Relaxed structures: PtBi2

Films of PtBi2 with (001) faces were cut to different thicknesses. Each has the bulk's composition, and bare surfaces. The in-plane lattice was held at the bulk's, and all atoms relaxed.

PtBi2 (Pa-3), relaxed in PBE (VASP):
{"group": "Pa-3", "cell": {"a": 6.832}, "sites": [["Bi", "8c", 0.1299, 0.6299, 0.8701], ["Pt", "4a", 0, 0, 0]]}

The (001) surface of PtBi2 (Pa-3), 3.4 Å film, relaxed in PBE (VASP):
6
Lattice="6.8323 0 0 0 6.8323 0 0 0 14.7759" pbc="T T F"
Bi 5.878 2.446 6.838
Bi 4.37 5.862 6.838
Pt 0 0 7.388
Pt 3.416 3.416 7.388
Bi 2.462 0.97 7.938
Bi 0.954 4.386 7.938

The (001) surface of PtBi2 (Pa-3), 6.8 Å film, relaxed in PBE (VASP):
12
Lattice="6.8323 0 0 0 6.8323 0 0 0 18.1954" pbc="T T F"
Bi 5.836 2.409 6.665
Bi 4.412 5.826 6.665
Pt 6.719 0.046 7.695
Pt 3.529 3.462 7.695
Bi 2.473 0.961 8.031
Bi 0.943 4.377 8.031
Bi 5.889 0.961 10.164
Bi 4.359 4.377 10.164
Pt 3.303 0.046 10.5
Pt 0.113 3.462 10.5
Bi 2.42 2.409 11.53
Bi 0.996 5.826 11.53

The (001) surface of PtBi2 (Pa-3), 10.3 Å film, relaxed in PBE (VASP):
18
Lattice="6.8323 0 0 0 6.8323 0 0 0 21.6148" pbc="T T F"
Bi 5.784 1.637 6.648
Bi 4.464 5.053 6.648
Pt 3.534 2.737 7.866
Pt 6.715 6.153 7.866
Bi 2.525 0.18 8.12
Bi 0.891 3.596 8.12
Bi 5.868 0.962 9.975
Bi 4.381 4.378 9.975
Pt 3.416 0 10.807
Pt 0 3.416 10.807
Bi 2.452 2.454 11.64
Bi 0.964 5.87 11.64
Bi 5.941 3.236 13.494
Bi 4.307 6.652 13.494
Pt 0.117 0.679 13.749
Pt 3.299 4.095 13.749
Bi 2.368 1.78 14.967
Bi 1.048 5.196 14.967

The (001) surface of PtBi2 (Pa-3), 13.7 Å film, relaxed in PBE (VASP):
24
Lattice="6.8323 0 0 0 6.8323 0 0 0 25.0343" pbc="T T F"
Bi 5.787 2.042 6.644
Bi 4.462 5.458 6.644
Pt 3.53 3.125 7.836
Pt 6.718 6.541 7.836
Bi 2.509 0.58 8.159
Bi 0.907 3.996 8.159
Bi 5.806 1.319 9.948
Bi 4.442 4.735 9.948
Pt 3.347 0.3 10.837
Pt 0.069 3.716 10.837
Bi 2.609 2.882 11.638
Bi 0.807 6.299 11.638
Bi 6.025 2.882 13.396
Bi 4.224 6.299 13.396
Pt 6.763 0.3 14.197
Pt 3.485 3.716 14.197
Bi 2.39 1.319 15.086
Bi 1.026 4.735 15.086
Bi 5.926 0.58 16.876
Bi 4.323 3.996 16.876
Pt 0.114 3.125 17.198
Pt 3.302 6.541 17.198
Bi 2.371 2.042 18.39
Bi 1.046 5.458 18.39
